Tetragonal Ta6IrPd from first principles

Ta6IrPd was derived from Ti6IrPd (I4/mmm) by replacing Ti by Ta.

Method
The geometry is from r2SCAN (our DFT code, 500 eV cutoff) under symmetry constraints. Values from the hybrid HSE06 (our DFT code) and PBEsol (our DFT code) follow a separate relaxation.

Computing times, on virtual CPUs of a shared AMD EPYC server
Method | k-points | One run
r2SCAN (our DFT code) | 8×8×8 | 54 s on 1 CPU
PBEsol (our DFT code) | 8×8×8 | 50 s on 1 CPU
r2SCAN+SOC (our DFT code) | 8×8×8 | 86 s on 2 CPUs
HSE12s (our DFT code) | 7×7×7 | 34 s on 8 CPUs
HSE06 (our DFT code) | 7×7×7 | 31 s on 8 CPUs
One run is the wall time to compute the 8-atom cell from scratch, at fixed geometry with those k-points, plus any analysis of its bands, orbitals and charges, which differs between methods.

HSE06 tends to make a metal's bands too wide and its moments too large, so a GGA is often nearer to measurement. The density of states is a broadened average over interpolated bands, and can be 20% or more from the value at the Fermi level itself.

Structure
The crystal is tetragonal (I4/mmm). Its primitive cell in fractional coordinates:
a, b, c = 4.632, 4.632, 7.165 Å; α, β, γ = 108.86°, 71.14°, 90°
Ta 0.2494 0.7506 0.5013
Ta 0.7506 0.2494 0.4987
Ta 0.6236 0.8764 0.7528
Ta 0.3764 0.1236 0.2472
Ta 0.1236 0.3764 0.7528
Ta 0.8764 0.6236 0.2472
Pd 0.5 0.5 0
Ir 0 0 0

Properties
Property | Method and value
Formation energy (eV/atom) | r2SCAN gives −0.250, HSE06 gives −0.305, PBEsol gives −0.231
Volume per atom (Å³) | r2SCAN gives 17.09, HSE06 gives 17.08, PBEsol gives 16.80
Bulk modulus (GPa) | PBEsol gives 235
Density of states at E_F (states/eV per atom) | r2SCAN gives 0.82, HSE06 gives 0.71, PBEsol gives 0.87
Shear modulus (GPa) | PBEsol gives 63
Debye temperature from elasticity (K) | PBEsol gives 252

It has no band gap in r2SCAN, and the states at the Fermi level are mainly Ta d. It has none in HSE12s or HSE06 either.

Stability
At 0 K, PBEsol finds an imaginary vibration in a supercell of 216 atoms, which may only come from too few k-points, though PBEsol in the program VASP finds no imaginary vibration at the zone centre.